Monoclinic Zr2TiSnS6Se2 from first principles

Zr2TiSnS6Se2 was built from ZrTiS3Se (P3m1; itself made from ZrTiS4 by substitution) by replacing 50% of the Ti by Sn in an ordered pattern.

How was it computed?
The geometry is from r2SCAN+D3(BJ) (our DFT code, 500 eV cutoff) under symmetry constraints. Values from rVV10 (our DFT code) follow a separate relaxation.

Computing times, on virtual CPUs of a shared AMD EPYC server
Method | k-points | One run
r2SCAN+D3(BJ) (our DFT code) | 9×9×9 | 2.8 min on 4 CPUs
rVV10 (our DFT code) | 9×9×9 | 2.9 min on 2 CPUs
r2SCAN (our DFT code) | 9×9×9 | 3.3 min on 2 CPUs
HISS (our DFT code) | 9×9×9 | 3.4 min on 16 CPUs
HSE06+D3(BJ) (our DFT code) | 9×9×9 | 3 min on 16 CPUs
One run is the wall time to compute the 12-atom cell from scratch, at fixed geometry with those k-points, plus any analysis of its bands, orbitals and charges, which differs between methods.

The formation energy's elemental references include the S8 molecule. The density of states is a broadened average over interpolated bands, and can be 20% or more from the value at the Fermi level itself.

What does the calculation predict?
Method | Formation energy (eV/atom) | Volume per atom (Å³) | Bulk modulus (GPa) | Density of states within 0.4 eV of E_F (states/eV per atom)
r2SCAN+D3(BJ) | −1.395 | 22.87 | n/a | 0.12
rVV10 | −1.237 | 23.49 | 36 | 0.17

It has no band gap in r2SCAN+D3(BJ). BEEF-vdW in the program VASP disagrees on the volume per atom, giving 25.19 Å³. The tight-binding model GFN1-xTB has no result, as it relaxes the crystal to another structure.

What is known of its stability?
At 0 K, r2SCAN+D3(BJ) finds no imaginary vibration at the zone centre.

Where are the atoms?
{"space_group": "Cm (No. 8)", "abc_angstrom": [24.493, 3.637, 6.374], "angles": [90, 104.84, 90], "sites": [["S", "2a", 0.1871, 0, 0.1884], ["S", "2a", 0.6869, 0, 0.6892], ["S", "2a", 0.8091, 0, 0.4743], ["S", "2a", 0.3095, 0, 0.9738], ["S", "2a", 0.5624, 0, 0.2243], ["S", "2a", 0.0619, 0, 0.7359], ["Sn", "2a", 0.999, 0, 0.3257], ["Ti", "2a", 0.5108, 0, 0.8468], ["Se", "2a", 0.4375, 0, 0.4618], ["Se", "2a", 0.9396, 0, 0.9173], ["Zr", "2a", 0.2478, 0, 0.5812], ["Zr", "2a", 0.7484, 0, 0.0814]]}